Crystal record: Ho2Mn9B4C2 (P6/mmm)

The starting structure is that of Tb2Rh9B6 (P6/mmm), with Tb replaced by Ho, Rh replaced by Mn, and the B on one of its sites replaced by C.

Method
VASP relaxed the atoms and the lattice in PBE, with PBE PAW potentials (B, C, Mn_pv, Ho_3), a 520 eV cutoff, Gaussian smearing of 0.1 eV and 6×6×3 k-points along the computed cell's own vectors. The spins are collinear and spin–orbit coupling is left out, so no moment has an orbital part. An atom's moment is the part within a sphere round it, so the atoms' moments needn't add up to the cell's. In a test, such moments on V to Ni lay typically 0.2 to 0.4 μB from measured ordered moments. In a test, a search of spin orders like the one below ended with antiparallel spins for three in four known antiferromagnets, and with parallel ones for seven in eight ferromagnets.

Computing times, on virtual CPUs of a shared Intel Xeon server
Method | k-points | Work | Runs | Total CPU time
PBE (VASP) | 6×6×3 | 1 cell of 17 atoms, relaxed | 4 | 67 min
A total includes any relaxation, mostly from another method's geometry, and further runs for band edges, spin states, other properties or references, whose cells and meshes can differ.

The 4f electrons of Ho are frozen in the core, as in Ho³⁺, so no computed moment includes theirs. By Hund's rules the free ion has 10 μB, from spin and orbit together, and a crystal's field can lower that. The PBE formation energy is against the pure elements, each relaxed by the same method, and has no fitted corrections. In a test on known compounds, such values lay typically 0.05 eV per atom from measured enthalpies, and over 0.18 in one case of ten. It doesn't show whether the crystal is stable against other compounds.

Structure
The crystal is hexagonal (P6/mmm). Its 17-atom cell in JSON:
{"lattice_angstrom": [[5.2324, 0.0, 0.0], [-2.6162, 4.5314, 0.0], [0.0, 0.0, 8.4502]], "species": ["B", "B", "B", "B", "C", "C", "Mn", "Mn", "Mn", "Mn", "Mn", "Mn", "Mn", "Mn", "Mn", "Ho", "Ho"], "fractional": [[0.3333, 0.6667, 0.67], [0.6667, 0.3333, 0.67], [0.6667, 0.3333, 0.33], [0.3333, 0.6667, 0.33], [0.3333, 0.6667, 0.0], [0.6667, 0.3333, 0.0], [0.5, 0.0, 0.8463], [0.0, 0.5, 0.8463], [0.5, 0.5, 0.8463], [0.5, 0.0, 0.1537], [0.0, 0.5, 0.1537], [0.5, 0.5, 0.1537], [0.5, 0.0, 0.5], [0.0, 0.5, 0.5], [0.5, 0.5, 0.5], [0.0, 0.0, 0.6908], [0.0, 0.0, 0.3092]]}

Spin moments in μB, without the 4f electrons of Ho, in the same order of atoms:
PBE: −0.11 −0.11 −0.11 −0.11 −0.13 −0.13 1.79 1.79 1.79 1.79 1.79 1.79 1.72 1.72 1.72 −0.08 −0.08

Results
Net spin moment of the 17-atom cell, without the 4f electrons of Ho: PBE gives 15.46 μB
Formation energy: PBE gives −0.197 eV/atom
Volume: PBE gives 11.79 Å³ per atom

In PBE the state given has parallel spins, and no gap or one of under 0.1 eV. Its spins started with sizes of 4 μB on Mn. The crystal was first relaxed from a start with parallel spins, and two other patterns of signs were then tried at that geometry. The first state is the one given. The nearest other had antiparallel spins that don't cancel, with a net moment of 6.25 μB for this cell, and lay 4 meV per atom of Mn above it. So small a difference leaves the true order open. The relaxation kept the symmetry of the atoms and their starting spins. Any distortions of under 0.02 Å were then averaged out.